Computed properties of Pb2TiNbO6 (Amm2)

Pb2TiNbO6 was modelled from Pb2TiSnO6 (Amm2; itself made from PbTiO3 by substitution) by replacing Sn by Nb.

Structure relaxed by PBEsol in the program GPAW. Relaxed separately: the machine-learned potential MACE-MPA-0.

Computing times, on virtual CPUs of a shared server
Method | k-points | One run
PBEsol (GPAW) | 7×5×5 | 3.2 min on 4 CPUs
r2SCAN (VASP) | 7×5×5 | not given
MACE-MPA-0 | n/a | under 1 s on 1 CPU
One run is the wall time to compute the 10-atom cell from scratch, at fixed geometry with those k-points, plus any analysis of its bands, orbitals and charges, which differs between methods.

The density of states is a broadened average over interpolated bands, and can be 20% or more from the value at the Fermi level itself.

The crystal is orthorhombic (Amm2). Its primitive cell in POSCAR format:
Pb2TiNbO6
1.0
3.9995 0 0
0 3.9886 3.9855
0 -3.9886 3.9855
O Ti Nb Pb
6 1 1 2
Direct
0 0.9967 0.9967
0.5 0.2386 0.7412
0.5 0.736 0.736
0 0.4861 0.4861
0.5 0.7412 0.2386
0.5 0.2351 0.2351
0.5 0.9772 0.9772
0.5 0.4861 0.4861
0 0.4409 0.9719
0 0.9719 0.4409

Property | Method and value
Formation energy (eV/atom) | PBEsol gives −2.221, MACE-MPA-0 gives −2.278
Volume per atom (Å³) | PBEsol gives 12.72, MACE-MPA-0 gives 14.40
Bulk modulus (GPa) | MACE-MPA-0 gives 89
Density of states at E_F (states/eV per atom) | PBEsol gives 0.28

It has no band gap in PBEsol, and the states at the Fermi level are mainly Nb d and Ti d.

At 0 K, MACE-MPA-0 finds no imaginary vibration in a supercell of 80 atoms.